Relaxed structures: CaTa2O6

Films of CaTa2O6 with (010) faces were cut to different thicknesses. Each has the bulk's composition, and bare surfaces. Indices refer to the conventional cell of the ordered crystal (C2/m). The in-plane lattice was held at the bulk's, and all atoms relaxed.

CaTa2O6 (C2/m), relaxed in r2SCAN+D3(BJ)-ATM:
{"group": "C2/m", "cell": {"a": 9.952, "b": 3.811, "c": 7.21, "beta": 116.1}, "sites": [["Ca", "2a", 0, 0, 0], ["O", "4i", 0.0153, 0, 0.6864], ["O", "4i", 0.1631, 0.5, 0.1192], ["O", "4i", 0.2006, 0.5, 0.5668], ["Ta", "4i", 0.1787, 0, 0.6269]]}

The (010) surface of CaTa2O6 (C2/m), 3.8 Å film, relaxed in HSE06:
18
Lattice="9.4059 -0.017 0 -2.1902 6.9298 0 0 0 14.9058" pbc="T T F"
O 7.753 0.012 6.009
O -0.537 6.901 6.009
O 6.391 2.569 6.477
O 0.824 4.344 6.477
O 4.16 1.154 6.57
O 3.056 5.758 6.57
Ta 6.165 0.523 6.677
Ta 1.05 6.389 6.677
Ca 3.608 3.456 7.412
Ca 0 0 7.494
Ta 6.848 2.916 8.229
Ta 0.367 3.997 8.229
O -0.552 2.302 8.335
O 7.768 4.611 8.335
O 6.622 0.871 8.428
O 0.593 6.042 8.428
O 5.261 3.427 8.897
O 1.955 3.485 8.897

The (010) surface of CaTa2O6 (C2/m), 3.8 Å film, relaxed in PBEsol:
18
Lattice="9.3583 0.0003 0 -2.1665 6.8931 0 0 0 14.9058" pbc="T T F"
O 7.734 0.036 5.994
O -0.543 6.857 5.994
O 6.351 2.581 6.473
O 0.84 4.312 6.473
O 4.131 1.171 6.569
O 3.061 5.722 6.569
Ta 6.137 0.532 6.677
Ta 1.055 6.361 6.677
Ca 3.596 3.447 7.417
Ca 0 0 7.489
Ta 6.817 2.915 8.229
Ta 0.374 3.979 8.229
O -0.535 2.275 8.337
O 7.727 4.618 8.337
O 6.603 0.866 8.432
O 0.589 6.028 8.432
O 5.22 3.411 8.911
O 1.972 3.483 8.911

The (010) surface of CaTa2O6 (C2/m), 3.8 Å film, relaxed in r2SCAN:
18
Lattice="9.4019 -0.0132 0 -2.1866 6.9029 0 0 0 14.9058" pbc="T T F"
O 7.769 0.001 6.026
O -0.554 6.889 6.026
O 6.398 2.567 6.469
O 0.818 4.323 6.469
O 4.158 1.162 6.561
O 3.057 5.727 6.561
Ta 6.171 0.516 6.678
Ta 1.045 6.374 6.678
Ca 3.608 3.445 7.364
Ca 0 0 7.542
Ta 6.839 2.916 8.228
Ta 0.376 3.974 8.228
O -0.55 2.282 8.345
O 7.766 4.607 8.345
O 6.612 0.865 8.437
O 0.603 6.025 8.437
O 5.241 3.431 8.88
O 1.975 3.459 8.88

The (010) surface of CaTa2O6 (C2/m), 3.8 Å film, relaxed in r2SCAN+D3(BJ)-ATM:
18
Lattice="9.3756 -0.0049 0 -2.1744 6.8748 0 0 0 14.9058" pbc="T T F"
O 7.755 0.013 6.014
O -0.553 6.857 6.014
O 4.144 1.166 6.548
O 6.378 2.574 6.476
O 0.824 4.295 6.476
O 3.058 5.704 6.548
Ta 6.157 0.521 6.668
Ta 1.045 6.349 6.668
Ca 3.601 3.435 7.359
Ca 0 0 7.547
Ta 6.82 2.909 8.238
Ta 0.382 3.961 8.238
O 6.599 0.856 8.429
O -0.543 2.269 8.358
O 7.744 4.601 8.358
O 0.603 6.014 8.429
O 5.222 3.417 8.892
O 1.98 3.453 8.892

The (010) surface of CaTa2O6 (C2/m), 5.7 Å film, relaxed in HSE06:
27
Lattice="9.4059 -0.017 0 -2.1902 6.9298 0 0 0 16.8115" pbc="T T F"
O 4.214 1.168 6.035
O 3.002 5.745 6.035
O 1.52 0.201 6.383
O 5.696 6.712 6.383
Ta 6.225 0.359 6.552
Ta 0.991 6.554 6.552
O 6.531 2.32 6.715
Ca 3.608 3.456 6.655
O 0.685 4.593 6.715
Ca 0 0 8.406
O 6.039 0.181 8.406
O -0.628 2.258 8.406
O 2.204 3.049 8.406
Ta 6.744 3.16 8.406
Ta 0.472 3.752 8.406
O 5.012 3.864 8.406
O 7.844 4.655 8.406
O 1.177 6.732 8.406
O 6.531 2.32 10.096
O 0.685 4.593 10.096
Ca 3.608 3.456 10.157
Ta 6.225 0.359 10.259
Ta 0.991 6.554 10.259
O 1.52 0.201 10.428
O 5.696 6.712 10.428
O 4.214 1.168 10.777
O 3.002 5.745 10.777

The (010) surface of CaTa2O6 (C2/m), 5.7 Å film, relaxed in PBEsol:
27
Lattice="9.3583 0.0003 0 -2.1665 6.8931 0 0 0 16.8115" pbc="T T F"
O 4.185 1.181 6.022
O 3.006 5.712 6.022
O 1.488 0.214 6.43
O 5.704 6.68 6.43
Ta 6.195 0.37 6.556
Ta 0.997 6.523 6.556
O 6.502 2.334 6.696
Ca 3.596 3.447 6.664
O 0.689 4.56 6.696
Ca 0 0 8.406
O 5.975 0.205 8.406
O -0.623 2.239 8.406
O 2.216 3.03 8.406
Ta 6.716 3.152 8.406
Ta 0.476 3.742 8.406
O 4.976 3.863 8.406
O 7.815 4.654 8.406
O 1.217 6.688 8.406
O 6.502 2.334 10.116
Ca 3.596 3.447 10.147
O 0.689 4.56 10.116
Ta 6.195 0.37 10.255
Ta 0.997 6.523 10.255
O 1.488 0.214 10.382
O 5.704 6.68 10.382
O 4.185 1.181 10.789
O 3.006 5.712 10.789

The (010) surface of CaTa2O6 (C2/m), 5.7 Å film, relaxed in r2SCAN:
27
Lattice="9.4019 -0.0132 0 -2.1866 6.9029 0 0 0 16.8115" pbc="T T F"
O 4.202 1.17 6.027
O 3.013 5.72 6.027
O 1.506 0.204 6.41
O 5.71 6.686 6.41
Ta 6.227 0.362 6.553
Ca 3.608 3.445 6.649
Ta 0.988 6.528 6.553
O 6.521 2.33 6.705
O 0.695 4.559 6.705
Ca 0 0 8.406
O 6.017 0.194 8.406
O -0.635 2.24 8.406
O 2.213 3.009 8.406
Ta 6.734 3.164 8.406
Ta 0.481 3.725 8.406
O 5.002 3.881 8.406
O 7.85 4.649 8.406
O 1.198 6.695 8.406
O 6.521 2.33 10.107
O 0.695 4.559 10.107
Ca 3.608 3.445 10.163
Ta 6.227 0.362 10.258
Ta 0.988 6.528 10.258
O 1.506 0.204 10.402
O 5.71 6.686 10.402
O 4.202 1.17 10.785
O 3.013 5.72 10.785

The (010) surface of CaTa2O6 (C2/m), 5.7 Å film, relaxed in r2SCAN+D3(BJ)-ATM:
27
Lattice="9.3756 -0.0049 0 -2.1744 6.8748 0 0 0 16.8115" pbc="T T F"
O 4.188 1.172 6.025
O 3.014 5.698 6.025
O 1.495 0.204 6.41
O 5.706 6.666 6.41
Ta 6.212 0.37 6.553
Ca 3.601 3.435 6.648
Ta 0.99 6.5 6.553
O 6.499 2.339 6.7
O 0.703 4.531 6.7
Ca 0 0 8.406
O 6.001 0.209 8.406
O -0.637 2.227 8.406
O 2.214 2.981 8.406
Ta 6.715 3.165 8.406
Ta 0.487 3.705 8.406
O 4.988 3.889 8.406
O 7.838 4.643 8.406
O 1.2 6.661 8.406
O 6.499 2.339 10.111
O 0.703 4.531 10.111
Ca 3.601 3.435 10.164
Ta 6.212 0.37 10.259
Ta 0.99 6.5 10.259
O 1.495 0.204 10.402
O 5.706 6.666 10.402
O 4.188 1.172 10.786
O 3.014 5.698 10.786

The (010) surface of CaTa2O6 (C2/m), 7.6 Å film, relaxed in HSE06:
36
Lattice="9.4059 -0.017 0 -2.1902 6.9298 0 0 0 18.7173" pbc="T T F"
O 4.162 1.132 6.282
O 3.054 5.78 6.282
O 1.568 0.125 6.43
O 5.647 6.787 6.43
O 6.495 2.456 6.468
O 0.721 4.456 6.468
Ta 6.194 0.495 6.647
Ta 1.021 6.417 6.647
Ca 3.608 3.456 6.8
Ca 0 0 8.142
O -0.598 2.287 8.234
Ta 6.757 3.093 8.25
Ta 0.459 3.82 8.25
O 7.814 4.626 8.234
O 6.181 0.874 8.494
O 2.151 3.167 8.489
O 5.065 3.746 8.489
O 1.035 6.039 8.494
O 1.457 0.29 10.228
O 6.833 2.565 10.223
O 0.383 4.347 10.223
O 5.759 6.623 10.228
Ta 6.257 0.346 10.467
O 4.206 1.169 10.483
O 3.009 5.743 10.483
Ta 0.959 6.567 10.467
Ca 3.608 3.456 10.575
Ca 0 0 11.917
Ta 6.819 2.944 12.07
Ta 0.396 3.969 12.07
O 6.519 0.983 12.25
O 0.697 5.93 12.25
O 2.04 3.331 12.287
O 5.176 3.582 12.287
O -0.554 2.324 12.435
O 7.77 4.589 12.435

The (010) surface of CaTa2O6 (C2/m), 7.6 Å film, relaxed in PBEsol:
36
Lattice="9.3583 0.0003 0 -2.1665 6.8931 0 0 0 18.7173" pbc="T T F"
O 4.134 1.148 6.275
O 3.057 5.746 6.275
O 1.538 0.131 6.446
O 5.654 6.763 6.446
O 6.458 2.469 6.457
O 0.733 4.424 6.457
Ta 6.164 0.504 6.656
Ta 1.028 6.39 6.656
Ca 3.596 3.447 6.816
Ca 0 0 8.156
O -0.597 2.261 8.231
Ta 6.727 3.093 8.245
Ta 0.465 3.8 8.245
O 7.788 4.632 8.231
O 6.14 0.884 8.501
O 2.165 3.142 8.504
O 5.027 3.751 8.504
O 1.052 6.009 8.501
O 1.431 0.305 10.213
O 6.814 2.562 10.216
O 0.377 4.331 10.216
O 5.761 6.589 10.213
Ta 6.227 0.354 10.473
O 4.192 1.185 10.486
O 2.999 5.708 10.486
Ta 0.965 6.54 10.473
Ca 3.596 3.447 10.561
Ca 0 0 11.902
Ta 6.79 2.943 12.062
Ta 0.401 3.95 12.062
O 6.496 0.978 12.26
O 2.058 3.316 12.271
O 5.133 3.578 12.271
O 0.696 5.916 12.26
O -0.539 2.299 12.442
O 7.73 4.595 12.442

The (010) surface of CaTa2O6 (C2/m), 7.6 Å film, relaxed in r2SCAN:
36
Lattice="9.4019 -0.0132 0 -2.1866 6.9029 0 0 0 18.7173" pbc="T T F"
O 4.157 1.139 6.276
O 3.059 5.751 6.276
O 1.555 0.137 6.443
O 5.661 6.752 6.443
O 6.491 2.458 6.463
O 0.724 4.431 6.463
Ta 6.198 0.489 6.651
Ta 1.017 6.401 6.651
Ca 3.608 3.445 6.788
Ca 0 0 8.167
O -0.602 2.267 8.233
Ta 6.749 3.096 8.248
Ta 0.466 3.794 8.248
O 7.817 4.623 8.233
O 6.169 0.868 8.498
O 2.163 3.137 8.494
O 5.052 3.753 8.494
O 1.046 6.021 8.498
O 1.445 0.308 10.223
O 6.84 2.563 10.219
O 0.375 4.327 10.219
O 5.771 6.582 10.223
Ta 6.26 0.336 10.469
O 4.209 1.178 10.484
O 3.006 5.712 10.484
Ta 0.955 6.554 10.469
Ca 3.608 3.445 10.55
Ca 0 0 11.929
Ta 6.812 2.943 12.067
Ta 0.404 3.947 12.067
O 6.518 0.973 12.254
O 2.053 3.308 12.274
O 5.162 3.582 12.274
O 0.697 5.917 12.254
O -0.549 2.306 12.441
O 7.764 4.584 12.441

The (010) surface of CaTa2O6 (C2/m), 7.6 Å film, relaxed in r2SCAN+D3(BJ)-ATM:
36
Lattice="9.3756 -0.0049 0 -2.1744 6.8748 0 0 0 18.7173" pbc="T T F"
O 4.144 1.142 6.273
O 3.057 5.728 6.273
O 1.544 0.143 6.44
O 5.658 6.727 6.44
O 6.471 2.464 6.464
O 0.73 4.406 6.464
Ta 6.184 0.493 6.649
Ta 1.017 6.377 6.649
Ca 3.601 3.435 6.788
Ca 0 0 8.174
O -0.602 2.253 8.239
O 7.803 4.617 8.239
Ta 6.73 3.094 8.252
Ta 0.471 3.776 8.252
O 6.155 0.871 8.496
O 2.165 3.114 8.499
O 5.036 3.756 8.499
O 1.047 5.999 8.496
O 1.436 0.321 10.218
O 6.822 2.559 10.221
O 0.38 4.311 10.221
O 5.766 6.549 10.218
Ta 6.246 0.336 10.466
O 4.202 1.182 10.478
Ca 3.601 3.435 10.543
O 2.999 5.688 10.478
Ta 0.955 6.534 10.466
Ca 0 0 11.929
Ta 6.792 2.937 12.069
Ta 0.409 3.933 12.069
O 6.505 0.967 12.253
O 2.057 3.292 12.277
O 5.144 3.578 12.277
O 0.696 5.903 12.253
O -0.544 2.293 12.444
O 7.745 4.577 12.444
